Relaxed structures: MoSTe

Biaxial strain was applied to MoSTe in the (0001) plane. Positive strain is tensile. Indices refer to the conventional cell of the ordered crystal (R3m). The atoms and the rest of the lattice relaxed, so that the only stress is the imposed one.

MoSTe (R3m), +1.2% biaxial strain in the (0001) plane, relaxed in PBE+D3(BJ) (VASP):
{"group": "R3m", "cell": {"a": 3.364, "c": 18.804}, "sites": [["Mo", "3a", 0, 0, 0.0082], ["S", "3a", 0, 0, 0.7522], ["Te", "3a", 0, 0, 0.5736]]}

MoSTe (R3m), +2.4% biaxial strain in the (0001) plane, relaxed in PBE+D3(BJ) (VASP):
{"group": "R3m", "cell": {"a": 3.404, "c": 18.669}, "sites": [["Mo", "3a", 0, 0, 0.0082], ["S", "3a", 0, 0, 0.752], ["Te", "3a", 0, 0, 0.5738]]}

MoSTe (R3m), +3.6% biaxial strain in the (0001) plane, relaxed in PBE+D3(BJ) (VASP):
{"group": "R3m", "cell": {"a": 3.444, "c": 18.537}, "sites": [["Mo", "3a", 0, 0, 0.9918], ["S", "3a", 0, 0, 0.2481], ["Te", "3a", 0, 0, 0.4261]]}

MoSTe (R3m), +3.6% biaxial strain in the (0001) plane, other dimensions held, relaxed in PBE+D3(BJ) (VASP):
{"group": "R3m", "cell": {"a": 3.444, "c": 18.938}, "sites": [["Mo", "3a", 0, 0, 0.992], ["S", "3a", 0, 0, 0.2496], ["Te", "3a", 0, 0, 0.4244]]}
